Relaxed structures: Mg2Cu3O5

In Mg2Cu3O5, every Cu atom was replaced by Co, Cd or Hg. Each began in the structure of Mg2Cu3O5, and the atoms and the lattice relaxed within its symmetry.

Mg2Cu3O5 (Imm2), relaxed in LDA (CP2K):
{"group": "Imm2", "cell": {"a": 3.207, "b": 15.694, "c": 4.452}, "sites": [["Cu", "2b", 0, 0.5, 0.014], ["Cu", "4d", 0, 0.0996, 0.0029], ["Mg", "4d", 0, 0.3033, 0.0051], ["O", "2a", 0, 0, 0.7395], ["O", "4d", 0, 0.2013, 0.7512], ["O", "4d", 0, 0.4054, 0.739]]}

Mg2Co3O5 (Imm2), spin-polarized, relaxed in r2SCAN (VASP):
{"group": "Imm2", "cell": {"a": 3.194, "b": 15.945, "c": 4.534}, "sites": [["Co", "2a", 0, 0, 0.9344], ["Co", "4d", 0, 0.4088, 0.003], ["Mg", "4d", 0, 0.2018, 0.0253], ["O", "2b", 0, 0.5, 0.7146], ["O", "4d", 0, 0.1063, 0.7515], ["O", "4d", 0, 0.3015, 0.7707]]}

Mg2Co3O5 (Imm2), spin-polarized, relaxed in PBEsol (VASP):
{"group": "Imm2", "cell": {"a": 3.203, "b": 15.748, "c": 4.413}, "sites": [["Co", "2b", 0, 0.5, 0.0738], ["Co", "4d", 0, 0.0826, 0.9912], ["Mg", "4d", 0, 0.2987, 0.964], ["O", "2a", 0, 0, 0.3059], ["O", "4d", 0, 0.1956, 0.2171], ["O", "4d", 0, 0.3923, 0.2628]]}

Mg2Cd3O5 (Imm2), relaxed in LDA (CP2K):
{"group": "Imm2", "cell": {"a": 3.37, "b": 17.383, "c": 4.782}, "sites": [["Cd", "2b", 0, 0.5, 0.9843], ["Cd", "4d", 0, 0.1086, 0.9905], ["Mg", "4d", 0, 0.2955, 0.0023], ["O", "2a", 0, 0, 0.774], ["O", "4d", 0, 0.2108, 0.7241], ["O", "4d", 0, 0.3899, 0.779]]}

Mg2Hg3O5 (Imm2), relaxed in r2SCAN (VASP):
{"group": "Imm2", "cell": {"a": 3.386, "b": 18.243, "c": 4.76}, "sites": [["Hg", "2a", 0, 0, 0.0858], ["Hg", "4d", 0, 0.3912, 0.042], ["Mg", "4d", 0, 0.2053, 0.9813], ["O", "2b", 0, 0.5, 0.2139], ["O", "4d", 0, 0.113, 0.1873], ["O", "4d", 0, 0.2839, 0.2645]]}

Mg2Hg3O5 (Imm2), relaxed in PBEsol (VASP):
{"group": "Imm2", "cell": {"a": 3.384, "b": 18.138, "c": 4.778}, "sites": [["Hg", "2b", 0, 0.5, 0.0821], ["Hg", "4d", 0, 0.1084, 0.0384], ["Mg", "4d", 0, 0.295, 0.9791], ["O", "2a", 0, 0, 0.2215], ["O", "4d", 0, 0.2156, 0.2624], ["O", "4d", 0, 0.3871, 0.1933]]}

Mg2Hg3O5 (Imm2), relaxed in LDA (CP2K):
{"group": "Imm2", "cell": {"a": 3.346, "b": 17.963, "c": 4.76}, "sites": [["Hg", "2b", 0, 0.5, 0.0794], ["Hg", "4d", 0, 0.108, 0.0369], ["Mg", "4d", 0, 0.2952, 0.9782], ["O", "2a", 0, 0, 0.225], ["O", "4d", 0, 0.2152, 0.2599], ["O", "4d", 0, 0.3873, 0.1978]]}

Mg2Cd3O5 (Imm2), held on the lattice of Mg2Cu3O5, relaxed in r2SCAN (VASP):
{"group": "Imm2", "cell": {"a": 3.209, "b": 15.779, "c": 4.516}, "sites": [["Cd", "2b", 0, 0.5, 0.0128], ["Cd", "4d", 0, 0.118, 0.9917], ["Mg", "4d", 0, 0.2954, 0.001], ["O", "2a", 0, 0, 0.8091], ["O", "4d", 0, 0.2181, 0.6919], ["O", "4d", 0, 0.3908, 0.7795]]}

Mg2Cd3O5 (Imm2), held on the lattice of Mg2Cu3O5, relaxed in PBEsol (VASP):
{"group": "Imm2", "cell": {"a": 3.214, "b": 15.763, "c": 4.499}, "sites": [["Cd", "2b", 0, 0.5, 0.9837], ["Cd", "4d", 0, 0.1183, 0.0088], ["Mg", "4d", 0, 0.2964, 0.998], ["O", "2a", 0, 0, 0.1898], ["O", "4d", 0, 0.2184, 0.3077], ["O", "4d", 0, 0.3919, 0.2236]]}

Mg2Cd3O5 (Imm2), held on the lattice of Mg2Cu3O5, relaxed in LDA (CP2K):
{"group": "Imm2", "cell": {"a": 3.207, "b": 15.697, "c": 4.451}, "sites": [["Cd", "2b", 0, 0.5, 0.9884], ["Cd", "4d", 0, 0.1172, 0.0083], ["Mg", "4d", 0, 0.2962, 0.9951], ["O", "2a", 0, 0, 0.1958], ["O", "4d", 0, 0.2179, 0.3052], ["O", "4d", 0, 0.3914, 0.2243]]}
